Tetragonal Ag2ZnPbS4 from first principles

This crystal was built from Ag2ZnGeS4 (I-4) by replacing Ge by Pb.

Method
We optimised the atoms and lattice with plane-wave r2SCAN in our DFT code, keeping the symmetry. For comparison we relaxed it with the hybrid HSE06 (our DFT code).

Computing times, on virtual CPUs of a shared AMD EPYC server
Method | k-points | One run
r2SCAN (our DFT code) | 6×6×6 | 74 s on 1 CPU
r2SCAN+SOC (our DFT code) | 6×6×6 | 78 s on 2 CPUs
TASK (GPAW) | 6×6×6 | not given
HSE06 (our DFT code) | 3×3×3 | 53 s on 1 CPU
HISS (our DFT code) | 3×3×3 | 57 s on 1 CPU
One run is the wall time to compute the 8-atom cell from scratch, at fixed geometry with those k-points, plus any analysis of its bands, orbitals and charges, which differs between methods. Semilocal runs correct the energies, forces and stresses of HSE06 (our DFT code) and HISS (our DFT code) for a coarse k-mesh, and a single run's time leaves them out.

Spin-orbit coupling is left out of the properties listed below, though the crystal holds Pb. The formation energy's elemental references include the S8 molecule. For the thermal conductivity, force constants were fitted to randomly displaced supercells, with k-meshes of their own, for the phonons' Boltzmann equation with three-phonon, four-phonon and isotope scattering. The crystal is perfect, ordered and at its 0 K volume, and conduction and scattering by electrons are left out. With r2SCAN or PBEsol, half of about 90 measured crystals came within a fifth and nine in ten within a factor of 2, not counting the softest and most anharmonic, for which no value is given. Heat that tunnels between modes is added, by Wigner's formula. Where a gap was too narrow for Born charges, long-range dipole forces are left out, which in tests changed a value by up to about 10%. A learned potential lacks long-range dipole forces, and is typically 10 to 25% from DFT. The HSE06 k-mesh is coarse, which can put its gap about 0.1 eV off.

Properties
Band gap (eV): r2SCAN gives 0.03, HSE06 gives 0.81
Formation energy (eV/atom): r2SCAN gives −0.392, HSE06 gives −0.363
Volume per atom (Å³): r2SCAN gives 23.72, HSE06 gives 23.96
Mean lattice thermal conductivity at 300 K (W/(m K)): r2SCAN gives 1.066

The r2SCAN gap is so narrow that the bands may be crossed or inverted. The hybrid HISS in our DFT code disagrees on the band gap, giving 1.36 eV. The machine-learned potential PET-OMat-S disagrees on the mean lattice thermal conductivity at 300 K, giving 1.532 W/(m K).

Stability
At 0 K, r2SCAN finds no imaginary vibration at the zone centre.

Structure
The crystal is tetragonal (I-4). Its primitive cell in POSCAR format:
Ag2ZnPbS4
1.0
-2.9191 2.9191 5.5671
2.9191 -2.9191 5.5671
2.9191 2.9191 -5.5671
S Zn Pb Ag
4 1 1 2
Direct
0.3821 0.8519 0.0001
0.1481 0.1481 0.5302
0.8519 0.3821 0.9999
0.6179 0.6179 0.4698
0.5 0.5 0
0.75 0.25 0.5
0 0 0
0.25 0.75 0.5